Relaxed structures: LaNdH6

In LaNdH6, one Nd atom in 4 was replaced by Y or Ba. All runs used one cell of 32 atoms, in which the atoms and the lattice relaxed.

LaNdH6 (R-3m), spin-polarized, relaxed in PBE (VASP):
{"group": "R-3m", "cell": {"a": 3.866, "c": 18.941}, "sites": [["H", "6c", 0, 0, 0.1269], ["H", "6c", 0, 0, 0.2502], ["H", "6c", 0, 0, 0.3772], ["La", "3a", 0, 0, 0], ["Nd", "3b", 0, 0, 0.5]]}

Y substituting for Nd in LaNdH6 (R-3m), 1 in 4, spin-polarized, relaxed in PBE (VASP):
{"group": "R-3m", "cell": {"a": 7.696, "c": 18.865}, "sites": [["H", "6c", 0, 0, 0.1189], ["H", "6c", 0, 0, 0.2499], ["H", "6c", 0, 0, 0.3726], ["H", "18h", 0.0014, 0.5007, 0.8774], ["H", "18h", 0.0062, 0.5031, 0.2481], ["H", "18h", 0.0105, 0.5052, 0.6279], ["La", "3b", 0, 0, 0.5], ["La", "9d", 0, 0.5, 0.5], ["Nd", "9e", 0, 0.5, 0], ["Y", "3a", 0, 0, 0]]}

Ba substituting for Nd in LaNdH6 (R-3m), 1 in 4, spin-polarized, relaxed in PBE (VASP):
{"group": "R-3m", "cell": {"a": 7.842, "c": 19.174}, "sites": [["Ba", "3a", 0, 0, 0], ["H", "6c", 0, 0, 0.1325], ["H", "6c", 0, 0, 0.2514], ["H", "6c", 0, 0, 0.3728], ["H", "18h", 0.0011, 0.5006, 0.8774], ["H", "18h", 0.0141, 0.507, 0.2466], ["H", "18h", 0.0251, 0.5125, 0.3756], ["La", "3b", 0, 0, 0.5], ["La", "9d", 0, 0.5, 0.5], ["Nd", "9e", 0, 0.5, 0]]}
